Relaxed structures: Be2Zn3Se5

One point defect at a time was put into Be2Zn3Se5: Be-on-Zn antisite (site 2 of 3); Se vacancy (site 3 of 5); Se vacancy (site 4 of 5). The perfect cell has 40 atoms. Its lattice was held, and the atoms relaxed.

Be2Zn3Se5 (R3m), relaxed in HSE06:
{"group": "R3m", "cell": {"a": 3.875, "c": 47.763}, "sites": [["Be", "3a", 0, 0, 0.4033], ["Be", "3a", 0, 0, 0.7973], ["Se", "3a", 0, 0, 0.0558], ["Se", "3a", 0, 0, 0.2476], ["Se", "3a", 0, 0, 0.4498], ["Se", "3a", 0, 0, 0.6515], ["Se", "3a", 0, 0, 0.8437], ["Zn", "3a", 0, 0, 0.0044], ["Zn", "3a", 0, 0, 0.1963], ["Zn", "3a", 0, 0, 0.6003]]}

A neutral Be-on-Zn antisite (site 2 of 3) in Be2Zn3Se5 (R3m), 40-atom cell, relaxed in HSE06:
{"group": "R3m", "cell": {"a": 7.749, "c": 47.763}, "sites": [["Be", "3a", 0, 0, 0.0976], ["Be", "3a", 0, 0, 0.7017], ["Be", "3a", 0, 0, 0.9007], ["Be", "9b", 0.0008, 0.5004, 0.7026], ["Be", "9b", 0.1673, 0.3347, 0.4301], ["Se", "3a", 0, 0, 0.0507], ["Se", "3a", 0, 0, 0.2526], ["Se", "3a", 0, 0, 0.444], ["Se", "3a", 0, 0, 0.6546], ["Se", "3a", 0, 0, 0.8528], ["Se", "9b", 0.0013, 0.5007, 0.6561], ["Se", "9b", 0.0022, 0.5011, 0.445], ["Se", "9b", 0.1669, 0.3339, 0.1818], ["Se", "9b", 0.1672, 0.3345, 0.3833], ["Se", "9b", 0.1763, 0.3526, 0.5841], ["Zn", "3a", 0, 0, 0.3039], ["Zn", "3a", 0, 0, 0.4955], ["Zn", "9b", 0.0062, 0.5031, 0.4968], ["Zn", "9b", 0.1669, 0.3339, 0.2331], ["Zn", "9b", 0.1682, 0.3364, 0.6357]]}

A neutral Be-on-Zn antisite (site 2 of 3) in Be2Zn3Se5 (R3m), 40-atom cell, relaxed in PBEsol:
{"group": "R3m", "cell": {"a": 7.685, "c": 47.304}, "sites": [["Be", "3a", 0, 0, 0.098], ["Be", "3a", 0, 0, 0.7016], ["Be", "3a", 0, 0, 0.9006], ["Be", "9b", 0.0008, 0.5004, 0.7026], ["Be", "9b", 0.1673, 0.3346, 0.4304], ["Se", "3a", 0, 0, 0.0507], ["Se", "3a", 0, 0, 0.2525], ["Se", "3a", 0, 0, 0.4442], ["Se", "3a", 0, 0, 0.6543], ["Se", "3a", 0, 0, 0.8527], ["Se", "9b", 0.0013, 0.5007, 0.6558], ["Se", "9b", 0.0021, 0.5011, 0.4452], ["Se", "9b", 0.1669, 0.3338, 0.1819], ["Se", "9b", 0.1672, 0.3345, 0.3832], ["Se", "9b", 0.1758, 0.3516, 0.584], ["Zn", "3a", 0, 0, 0.3037], ["Zn", "3a", 0, 0, 0.4957], ["Zn", "9b", 0.006, 0.503, 0.497], ["Zn", "9b", 0.1671, 0.3341, 0.2331], ["Zn", "9b", 0.1681, 0.3363, 0.6355]]}

A neutral Be-on-Zn antisite (site 2 of 3) in Be2Zn3Se5 (R3m), 40-atom cell, relaxed in r2SCAN:
{"group": "R3m", "cell": {"a": 7.733, "c": 47.584}, "sites": [["Be", "3a", 0, 0, 0.2015], ["Be", "3a", 0, 0, 0.4006], ["Be", "3a", 0, 0, 0.5979], ["Be", "9b", 0.0007, 0.5004, 0.2024], ["Be", "9b", 0.1673, 0.3346, 0.9304], ["Se", "3a", 0, 0, 0.1542], ["Se", "3a", 0, 0, 0.3526], ["Se", "3a", 0, 0, 0.5507], ["Se", "3a", 0, 0, 0.7524], ["Se", "3a", 0, 0, 0.9445], ["Se", "9b", 0.0012, 0.5006, 0.1556], ["Se", "9b", 0.0021, 0.501, 0.9454], ["Se", "9b", 0.1669, 0.3338, 0.6819], ["Se", "9b", 0.1672, 0.3344, 0.8833], ["Se", "9b", 0.1755, 0.3511, 0.084], ["Zn", "3a", 0, 0, 0.8036], ["Zn", "3a", 0, 0, 0.9958], ["Zn", "9b", 0.0057, 0.5029, 0.9971], ["Zn", "9b", 0.167, 0.334, 0.7331], ["Zn", "9b", 0.1681, 0.3362, 0.1355]]}

A neutral Be-on-Zn antisite (site 2 of 3) in Be2Zn3Se5 (R3m), 40-atom cell, relaxed in r2SCAN+D4:
{"group": "R3m", "cell": {"a": 7.703, "c": 47.428}, "sites": [["Be", "3a", 0, 0, 0.0979], ["Be", "3a", 0, 0, 0.7015], ["Be", "3a", 0, 0, 0.9006], ["Be", "9b", 0.0007, 0.5004, 0.7024], ["Be", "9b", 0.1673, 0.3346, 0.4304], ["Se", "3a", 0, 0, 0.0507], ["Se", "3a", 0, 0, 0.2524], ["Se", "3a", 0, 0, 0.4444], ["Se", "3a", 0, 0, 0.6542], ["Se", "3a", 0, 0, 0.8527], ["Se", "9b", 0.0012, 0.5006, 0.6557], ["Se", "9b", 0.0021, 0.501, 0.4454], ["Se", "9b", 0.1669, 0.3338, 0.1819], ["Se", "9b", 0.1672, 0.3344, 0.3833], ["Se", "9b", 0.1756, 0.3511, 0.584], ["Zn", "3a", 0, 0, 0.3036], ["Zn", "3a", 0, 0, 0.4958], ["Zn", "9b", 0.0059, 0.503, 0.4971], ["Zn", "9b", 0.167, 0.334, 0.2331], ["Zn", "9b", 0.1681, 0.3362, 0.6355]]}

A neutral Se vacancy (site 3 of 5) in Be2Zn3Se5 (R3m), 40-atom cell, relaxed in HSE06:
{"group": "R3m", "cell": {"a": 7.749, "c": 47.763}, "sites": [["Be", "3a", 0, 0, 0.0964], ["Be", "3a", 0, 0, 0.7089], ["Be", "9b", 0.0064, 0.5032, 0.7005], ["Be", "9b", 0.1672, 0.3344, 0.4296], ["Se", "3a", 0, 0, 0.0497], ["Se", "3a", 0, 0, 0.2525], ["Se", "3a", 0, 0, 0.4433], ["Se", "3a", 0, 0, 0.8501], ["Se", "9b", 0.0011, 0.5005, 0.444], ["Se", "9b", 0.0058, 0.5029, 0.2534], ["Se", "9b", 0.0085, 0.5043, 0.6547], ["Se", "9b", 0.1668, 0.3336, 0.1814], ["Se", "9b", 0.1676, 0.3352, 0.3823], ["Zn", "3a", 0, 0, 0.3048], ["Zn", "3a", 0, 0, 0.4954], ["Zn", "3a", 0, 0, 0.9029], ["Zn", "9b", 0.0035, 0.5017, 0.496], ["Zn", "9b", 0.0659, 0.533, 0.3052], ["Zn", "9b", 0.1668, 0.3335, 0.233]]}

A neutral Se vacancy (site 3 of 5) in Be2Zn3Se5 (R3m), 40-atom cell, relaxed in PBEsol:
{"group": "R3m", "cell": {"a": 7.685, "c": 47.304}, "sites": [["Be", "3a", 0, 0, 0.0968], ["Be", "3a", 0, 0, 0.7072], ["Be", "9b", 0.0053, 0.5026, 0.7004], ["Be", "9b", 0.1675, 0.3349, 0.4297], ["Se", "3a", 0, 0, 0.0497], ["Se", "3a", 0, 0, 0.2524], ["Se", "3a", 0, 0, 0.4433], ["Se", "3a", 0, 0, 0.8508], ["Se", "9b", 0.0014, 0.5007, 0.4443], ["Se", "9b", 0.007, 0.5035, 0.2536], ["Se", "9b", 0.0095, 0.5048, 0.6542], ["Se", "9b", 0.1669, 0.3338, 0.1815], ["Se", "9b", 0.1673, 0.3346, 0.3819], ["Zn", "3a", 0, 0, 0.3046], ["Zn", "3a", 0, 0, 0.4954], ["Zn", "3a", 0, 0, 0.9035], ["Zn", "9b", 0.0043, 0.5022, 0.4963], ["Zn", "9b", 0.07, 0.535, 0.3054], ["Zn", "9b", 0.1668, 0.3336, 0.2329]]}

A neutral Se vacancy (site 3 of 5) in Be2Zn3Se5 (R3m), 40-atom cell, relaxed in r2SCAN:
{"group": "R3m", "cell": {"a": 7.733, "c": 47.584}, "sites": [["Be", "3a", 0, 0, 0.0967], ["Be", "3a", 0, 0, 0.7091], ["Be", "9b", 0.0067, 0.5034, 0.7001], ["Be", "9b", 0.1671, 0.3342, 0.4299], ["Se", "3a", 0, 0, 0.0497], ["Se", "3a", 0, 0, 0.2523], ["Se", "3a", 0, 0, 0.4437], ["Se", "3a", 0, 0, 0.8504], ["Se", "9b", 0.0011, 0.5006, 0.4445], ["Se", "9b", 0.0061, 0.503, 0.2532], ["Se", "9b", 0.0088, 0.5044, 0.6541], ["Se", "9b", 0.1668, 0.3335, 0.1815], ["Se", "9b", 0.1676, 0.3352, 0.3822], ["Zn", "3a", 0, 0, 0.3046], ["Zn", "3a", 0, 0, 0.4957], ["Zn", "3a", 0, 0, 0.9031], ["Zn", "9b", 0, 0.5, 0.8996], ["Zn", "9b", 0.0037, 0.5018, 0.4964], ["Zn", "9b", 0.0702, 0.5351, 0.3048]]}

A neutral Se vacancy (site 3 of 5) in Be2Zn3Se5 (R3m), 40-atom cell, relaxed in r2SCAN+D4:
{"group": "R3m", "cell": {"a": 7.703, "c": 47.428}, "sites": [["Be", "3a", 0, 0, 0.0968], ["Be", "3a", 0, 0, 0.7087], ["Be", "9b", 0.0065, 0.5032, 0.7001], ["Be", "9b", 0.1672, 0.3343, 0.4299], ["Se", "3a", 0, 0, 0.0497], ["Se", "3a", 0, 0, 0.2523], ["Se", "3a", 0, 0, 0.4436], ["Se", "3a", 0, 0, 0.8506], ["Se", "9b", 0.0013, 0.5006, 0.4444], ["Se", "9b", 0.0064, 0.5032, 0.2534], ["Se", "9b", 0.0092, 0.5046, 0.654], ["Se", "9b", 0.1668, 0.3336, 0.1815], ["Se", "9b", 0.1675, 0.3351, 0.3821], ["Zn", "3a", 0, 0, 0.3045], ["Zn", "3a", 0, 0, 0.4956], ["Zn", "3a", 0, 0, 0.9033], ["Zn", "9b", 0.0041, 0.502, 0.4964], ["Zn", "9b", 0.072, 0.536, 0.305], ["Zn", "9b", 0.1668, 0.3335, 0.2329]]}

A neutral Se vacancy (site 4 of 5) in Be2Zn3Se5 (R3m), 40-atom cell, relaxed in HSE06:
39
Lattice="7.7493 0 0 -3.8746 -6.7111 0 -3.8746 2.237 -15.921" pbc="T T T"
Zn -3.861 -4.453 -15.692
Zn -0.021 -4.453 -15.692
Zn -1.941 -1.087 -15.734
Zn 1.934 -1.095 -15.625
Se -1.941 -1.059 -13.278
Se -3.888 -4.368 -13.22
Se 0.005 -4.368 -13.22
Se 1.934 -1 -13.203
Be -3.978 -2.146 -12.649
Be 0.096 -2.146 -12.649
Be -1.941 1.158 -12.624
Be -1.941 -4.815 -12.019
Se -3.894 -2.238 -10.407
Se 0.012 -2.238 -10.407
Se -1.941 1.105 -10.367
Be -1.941 -3.584 -10.049
Be 1.934 -3.285 -9.651
Be -0.373 -0.263 -9.573
Be 4.241 -0.263 -9.573
Se -1.941 -3.501 -7.689
Se 1.934 -3.404 -7.464
Se -0.012 -0.064 -7.47
Se 3.879 -0.064 -7.47
Zn -3.844 -4.502 -6.576
Zn -0.038 -4.502 -6.576
Zn -1.941 -1.309 -6.596
Zn 1.934 -1.189 -6.53
Se -1.941 -1.167 -4.15
Se -3.868 -4.496 -4.129
Se -0.014 -4.496 -4.129
Se 1.934 -1.13 -4.094
Zn 1.934 -5.625 -3.214
Zn -0.008 -2.26 -3.162
Zn 3.875 -2.26 -3.162
Zn -1.941 -5.601 -3.137
Se 1.934 -5.571 -0.757
Se -1.941 -5.57 -0.695
Se -0.021 -2.218 -0.723
Se 3.889 -2.218 -0.723

A neutral Se vacancy (site 4 of 5) in Be2Zn3Se5 (R3m), 40-atom cell, relaxed in PBEsol:
39
Lattice="7.6851 0 0 -3.8426 -6.6555 0 -3.8426 2.2185 -15.7679" pbc="T T T"
Zn -1.925 -1.078 -15.596
Zn -3.841 -4.391 -15.544
Zn -0.009 -4.391 -15.544
Zn 1.918 -1.007 -15.458
Se -1.925 -1.047 -13.161
Se -3.846 -4.34 -13.103
Se -0.004 -4.34 -13.103
Se 1.918 -0.899 -13.017
Be -3.902 -2.121 -12.505
Be 0.052 -2.121 -12.505
Be -1.925 1.171 -12.525
Be 1.918 1.465 -12.044
Se -3.834 -2.267 -10.291
Se -0.016 -2.267 -10.291
Se -1.925 1.098 -10.281
Be -1.925 -3.633 -9.905
Be 1.918 -3.309 -9.571
Be -0.275 -0.205 -9.531
Be 4.11 -0.205 -9.531
Se -1.925 -3.478 -7.59
Se 1.918 -3.374 -7.373
Se -0.005 -0.057 -7.399
Se 3.841 -0.057 -7.399
Zn -1.925 -1.282 -6.557
Zn -3.817 -4.471 -6.496
Zn -0.033 -4.471 -6.496
Zn 1.918 -1.166 -6.457
Se -3.837 -4.445 -4.073
Se -0.013 -4.445 -4.073
Se -1.925 -1.145 -4.12
Se 1.918 -1.094 -4.036
Zn 1.918 -5.573 -3.186
Zn -1.925 -5.527 -3.083
Zn -0.011 -2.223 -3.139
Zn 3.846 -2.223 -3.139
Se 1.918 -5.522 -0.752
Se -1.925 -5.46 -0.656
Se -0.011 -2.172 -0.716
Se 3.846 -2.172 -0.716

A neutral Se vacancy (site 4 of 5) in Be2Zn3Se5 (R3m), 40-atom cell, relaxed in r2SCAN:
39
Lattice="7.7327 0 0 -3.8664 -6.6967 0 -3.8664 2.2322 -15.8614" pbc="T T T"
Zn -1.937 -1.083 -15.694
Zn -3.854 -4.438 -15.649
Zn -0.019 -4.438 -15.649
Zn 1.929 -1.076 -15.58
Se -1.937 -1.054 -13.252
Se -3.878 -4.358 -13.192
Se 0.004 -4.358 -13.192
Se 1.929 -0.974 -13.164
Be -3.967 -2.135 -12.612
Be 0.093 -2.135 -12.612
Be -1.937 1.16 -12.595
Be -1.937 -4.868 -11.997
Se -3.885 -2.239 -10.366
Se 0.011 -2.239 -10.366
Se -1.937 1.102 -10.329
Be -1.937 -3.609 -10.007
Be 1.929 -3.285 -9.605
Be -0.36 -0.258 -9.531
Be 4.219 -0.258 -9.531
Se -1.937 -3.499 -7.636
Se 1.929 -3.398 -7.41
Se -0.011 -0.064 -7.42
Se 3.87 -0.064 -7.42
Zn -1.937 -1.308 -6.562
Zn -3.836 -4.495 -6.534
Zn -0.038 -4.495 -6.534
Zn 1.929 -1.185 -6.491
Se -3.86 -4.484 -4.102
Se -0.013 -4.484 -4.102
Se -1.937 -1.163 -4.128
Se 1.929 -1.123 -4.067
Zn 1.929 -5.613 -3.204
Zn -0.008 -2.252 -3.154
Zn 3.867 -2.252 -3.154
Zn -1.937 -5.584 -3.121
Se 1.929 -5.558 -0.76
Se -1.937 -5.545 -0.691
Se -0.019 -2.207 -0.727
Se 3.878 -2.207 -0.727

A neutral Se vacancy (site 4 of 5) in Be2Zn3Se5 (R3m), 40-atom cell, relaxed in r2SCAN+D4:
39
Lattice="7.7028 0 0 -3.8514 -6.6708 0 -3.8514 2.2236 -15.8092" pbc="T T T"
Zn -3.845 -4.407 -15.594
Zn -0.014 -4.407 -15.594
Zn -1.929 -1.076 -15.642
Zn 1.922 -1.035 -15.509
Se -3.865 -4.336 -13.15
Se 0.006 -4.336 -13.15
Se -1.929 -1.045 -13.207
Se 1.922 -0.924 -13.086
Be -3.94 -2.117 -12.558
Be 0.081 -2.117 -12.558
Be -1.929 1.168 -12.561
Be -1.929 -4.975 -11.988
Se -3.861 -2.25 -10.328
Se 0.002 -2.25 -10.328
Se -1.929 1.096 -10.3
Be -1.929 -3.647 -9.98
Be 1.922 -3.289 -9.579
Be -0.342 -0.252 -9.513
Be 4.186 -0.252 -9.513
Se -1.929 -3.498 -7.617
Se 1.922 -3.388 -7.386
Se -0.009 -0.067 -7.402
Se 3.853 -0.067 -7.402
Zn -1.929 -1.31 -6.555
Zn -3.822 -4.483 -6.511
Zn -0.037 -4.483 -6.511
Zn 1.922 -1.182 -6.466
Se -3.846 -4.462 -4.087
Se -0.013 -4.462 -4.087
Se -1.929 -1.156 -4.125
Se 1.922 -1.108 -4.048
Zn 1.922 -5.591 -3.196
Zn -1.929 -5.551 -3.099
Zn -0.009 -2.238 -3.144
Zn 3.853 -2.238 -3.144
Se 1.922 -5.532 -0.761
Se -1.929 -5.493 -0.676
Se -0.016 -2.185 -0.724
Se 3.86 -2.185 -0.724
